Relaxed structures: FePd2Pt

In FePd2Pt, every Pd atom was replaced by Mn or Ni. Each began in the structure of FePd2Pt, and the atoms and the lattice relaxed within its symmetry.

FePd2Pt (Pmmm), spin-polarized, relaxed in r2SCAN+rVV10 (VASP):
{"group": "Pmmm", "cell": {"a": 2.723, "b": 3.829, "c": 5.517}, "sites": [["Fe", "1a", 0, 0, 0], ["Pd", "2t", 0.5, 0.5, 0.241], ["Pt", "1c", 0, 0, 0.5]]}

FePd2Pt (Pmmm), spin-polarized, relaxed in PBE (SIESTA):
{"group": "Pmmm", "cell": {"a": 2.752, "b": 3.873, "c": 5.555}, "sites": [["Fe", "1a", 0, 0, 0], ["Pd", "2t", 0.5, 0.5, 0.2411], ["Pt", "1c", 0, 0, 0.5]]}

FeNi2Pt (Pmmm), spin-polarized, relaxed in r2SCAN+rVV10 (VASP):
{"group": "Pmmm", "cell": {"a": 2.65, "b": 3.467, "c": 5.29}, "sites": [["Fe", "1a", 0, 0, 0], ["Ni", "2t", 0.5, 0.5, 0.233], ["Pt", "1c", 0, 0, 0.5]]}

FeNi2Pt (Pmmm), spin-polarized, relaxed in PBE (SIESTA):
{"group": "Pmmm", "cell": {"a": 2.668, "b": 3.497, "c": 5.346}, "sites": [["Fe", "1a", 0, 0, 0], ["Ni", "2t", 0.5, 0.5, 0.2325], ["Pt", "1c", 0, 0, 0.5]]}

FeMn2Pt (Pmmm), held on the lattice of FePd2Pt, spin-polarized, relaxed in PBEsol (VASP):
{"group": "Pmmm", "cell": {"a": 2.702, "b": 3.826, "c": 5.449}, "sites": [["Fe", "1a", 0, 0, 0], ["Mn", "2t", 0.5, 0.5, 0.2431], ["Pt", "1c", 0, 0, 0.5]]}

FeMn2Pt (Pmmm), held on the lattice of FePd2Pt, spin-polarized, relaxed in PBE (SIESTA):
{"group": "Pmmm", "cell": {"a": 2.753, "b": 3.876, "c": 5.551}, "sites": [["Fe", "1a", 0, 0, 0], ["Mn", "2t", 0.5, 0.5, 0.2423], ["Pt", "1c", 0, 0, 0.5]]}
